Relaxed structures: Ag2ZnSnSTe3

In Ag2ZnSnSTe3, one Te atom in 12 (site 2 of 2) was replaced by As, I or Bi. All runs used one cell of 32 atoms, in which the atoms and the lattice relaxed.

As substituting for Te (site 2 of 2) in Ag2ZnSnSTe3 (Cm), 1 in 12, relaxed in r2SCAN:
32
Lattice="-0.004 8.6625 -0.0096 -8.3001 -4.3342 6.4499 8.3684 -4.3419 6.4453" pbc="T T T"
Ag -0.026 6.72 0.034
Te -0.03 4.322 1.424
S 0.052 0.01 1.633
Sn -1.97 0.01 3.045
Zn -2.196 4.319 2.964
Zn 1.958 -0.132 3.057
Sn 2.179 4.47 3.167
As 2.091 -2.025 4.596
Te 2.096 2.074 4.61
Te -1.987 -2.266 4.665
Te -2.06 2.263 4.658
Ag 0.289 -2.444 6.337
Ag 3.96 -1.938 6.318
Ag 8.347 -2.409 6.434
Ag -4.094 -1.92 6.446
Ag -4.115 1.908 6.485
Ag 4.146 1.893 6.474
Ag 0.079 2.386 6.473
Te 4.154 -4.326 7.826
Te -0.027 -0.044 7.836
Te -4.197 -4.33 7.854
S 0.078 -4.313 8.066
S 4.233 -0.062 8.064
S -4.124 -0.013 8.101
Zn 2.003 -4.329 9.42
Zn -2.194 -0.011 9.419
Sn -1.953 -4.317 9.491
Sn 2.214 -0.031 9.49
Te -2.1 -6.588 11.11
Te 2.143 -6.411 11.089
Te 2.13 -2.277 11.111
Te -2.057 -2.071 11.108

As substituting for Te (site 2 of 2) in Ag2ZnSnSTe3 (Cm), 1 in 12, relaxed in PBEsol:
32
Lattice="-0.0014 8.6382 -0.009 -8.2495 -4.3243 6.3066 8.3187 -4.327 6.3072" pbc="T T T"
Ag -0.032 6.687 0.037
Te -0.034 4.309 1.372
S 0.078 0.004 1.547
Zn -2.189 4.312 2.894
Zn 1.947 -0.134 2.985
Sn -1.945 0.003 2.979
Sn 2.175 4.476 3.112
As 2.079 -1.995 4.546
Te 2.085 2.058 4.524
Te -1.986 -2.28 4.593
Te -2.052 2.273 4.58
Ag 0.247 -2.421 6.219
Ag 3.972 -1.94 6.205
Ag 8.297 -2.391 6.312
Ag -4.077 -1.933 6.321
Ag -4.1 1.916 6.348
Ag 4.119 1.907 6.343
Ag 0.069 2.36 6.331
Te 4.126 -4.31 7.625
Te -0.035 -0.044 7.635
Te -4.176 -4.322 7.66
S 0.106 -4.31 7.833
S 4.224 -0.053 7.837
S -4.087 -0.012 7.876
Zn 1.995 -4.318 9.206
Zn -2.181 -0.012 9.205
Sn -1.919 -4.316 9.284
Sn 2.209 -0.022 9.284
Te -2.078 -6.595 10.896
Te 2.13 -6.371 10.879
Te 2.114 -2.284 10.893
Te -2.05 -2.053 10.89

I substituting for Te (site 2 of 2) in Ag2ZnSnSTe3 (Cm), 1 in 12, relaxed in r2SCAN:
32
Lattice="0.0055 8.797 0.0121 -8.4683 -4.3952 6.4369 8.5041 -4.3845 6.3992" pbc="T T T"
Ag 0.018 6.804 0.033
Te -0.095 4.368 1.355
S 0.012 0.007 1.581
Zn 1.972 0.222 2.839
Zn -2.218 4.383 2.95
Sn 2.274 4.37 2.985
Sn -2.008 0.004 3.054
Te -2.017 -2.318 4.601
Te -2.129 2.301 4.621
I 2.118 -1.858 4.659
Te 2.133 2.073 4.661
Ag 8.423 -2.426 6.344
Ag -4.139 -2.013 6.364
Ag -4.216 1.935 6.44
Ag 4.3 1.951 6.392
Ag 0.005 2.464 6.397
Ag 4.43 -1.974 6.644
Ag -0.146 -2.375 6.653
Te -4.286 -4.416 7.789
Te 4.187 -4.444 7.832
Te -0.03 0.079 7.866
S -4.108 -0.056 7.962
S 0.032 -4.433 8.067
S 4.301 0.062 8.077
Zn 1.988 -4.403 9.417
Zn -2.243 -0.026 9.366
Sn -2.034 -4.401 9.482
Sn 2.251 0.017 9.493
Te -2.207 -6.718 11.031
Te 2.144 -2.291 11.049
Te -2.078 -2.097 11.041
Te 2.139 -6.497 11.077

I substituting for Te (site 2 of 2) in Ag2ZnSnSTe3 (Cm), 1 in 12, relaxed in PBEsol:
32
Lattice="0.001 8.746 0.0083 -8.4479 -4.368 6.2731 8.4941 -4.366 6.2443" pbc="T T T"
Ag 0.002 6.761 0.025
Te -0.101 4.353 1.308
S 0.03 0.005 1.493
Zn 1.97 0.197 2.753
Sn 2.275 4.304 2.904
Zn -2.227 4.367 2.878
Sn -1.998 0.012 2.975
Te -2.023 -2.309 4.526
I 2.121 -1.897 4.547
Te -2.13 2.312 4.543
Te 2.12 2.021 4.588
Ag 8.424 -2.403 6.206
Ag -4.146 -2.004 6.218
Ag 4.282 1.945 6.244
Ag -0.005 2.431 6.249
Ag -4.219 1.936 6.276
Ag -0.084 -2.354 6.455
Ag 4.37 -1.98 6.457
Te -4.273 -4.39 7.568
Te 4.173 -4.422 7.616
S -4.079 -0.043 7.729
Te -0.039 0.068 7.651
S 0.069 -4.397 7.811
S 4.318 0.046 7.828
Zn -2.234 -0.013 9.141
Sn -2.002 -4.367 9.241
Zn 1.989 -4.378 9.176
Sn 2.261 0.015 9.256
Te -2.181 -6.681 10.798
Te 2.142 -6.442 10.838
Te 2.14 -2.297 10.81
Te -2.078 -2.064 10.805

Bi substituting for Te (site 2 of 2) in Ag2ZnSnSTe3 (Cm), 1 in 12, relaxed in r2SCAN:
32
Lattice="-0.0356 8.8632 -0.0193 -8.1048 -4.4135 6.5387 8.2123 -4.4778 6.5443" pbc="T T T"
Ag -0.012 6.889 0.099
Te -0.067 4.356 1.224
S -0.026 0.118 1.487
Zn 1.858 0.073 2.847
Zn -2.057 4.408 2.933
Sn 2.102 4.375 3.004
Sn -1.917 0.086 3.107
Te -1.414 -2.354 4.631
Te 2.071 2.066 4.575
Te 5.672 -2.382 4.702
Bi 1.819 -2.053 4.661
Te -2.022 2.436 4.671
Ag -3.635 -2.068 6.404
Ag 4.095 1.941 6.532
Ag 0.091 2.48 6.491
Ag -4.006 1.943 6.601
Ag 3.823 -2.048 6.827
Ag 0.276 -2.458 7.103
Te -4.074 -4.427 7.861
Te 4.003 -4.534 7.997
Te -0.018 0.106 8.029
S -3.993 -0.101 8.055
S 4.169 0.039 8.21
S 0.072 -4.6 8.326
Zn -2.213 -0.043 9.55
Zn 1.976 -4.503 9.69
Sn -1.995 -4.426 9.719
Sn 2.206 -0.022 9.736
Te -1.958 -2.07 11.23
Te 2.243 -6.585 11.349
Te 2.112 -2.361 11.262
Ag -0.123 -6.925 12.804

Bi substituting for Te (site 2 of 2) in Ag2ZnSnSTe3 (Cm), 1 in 12, relaxed in PBEsol:
32
Lattice="-0.0022 8.8254 -0.0162 -8.0431 -4.4229 6.4182 8.1025 -4.4262 6.4064" pbc="T T T"
Ag -0.01 6.866 0.096
Te -0.06 4.362 1.185
S -0.005 0.104 1.433
Zn 1.873 0.045 2.791
Zn -2.026 4.408 2.899
Sn 2.123 4.37 2.948
Sn -1.868 0.064 3.085
Te 2.025 2.047 4.5
Te -1.435 -2.36 4.579
Te 5.556 -2.39 4.591
Bi 1.963 -2.034 4.623
Te -2.016 2.426 4.613
Ag 7.811 -2.451 6.192
Ag -3.661 -2.075 6.226
Ag 4.023 1.958 6.391
Ag 0.076 2.469 6.385
Ag -3.981 1.936 6.496
Ag 3.896 -2.049 6.803
Ag 0.232 -2.426 6.891
Te -4.05 -4.405 7.656
S -3.949 -0.13 7.822
Te -0.029 0.103 7.819
Te 3.948 -4.532 7.86
S 4.132 0.077 8.007
S 0.071 -4.54 8.088
Zn -2.2 -0.063 9.321
Zn 1.909 -4.477 9.504
Sn -1.984 -4.4 9.53
Sn 2.167 -0.012 9.552
Te -1.978 -2.025 11.034
Te 2.053 -2.361 11.07
Te 2.092 -6.533 11.158
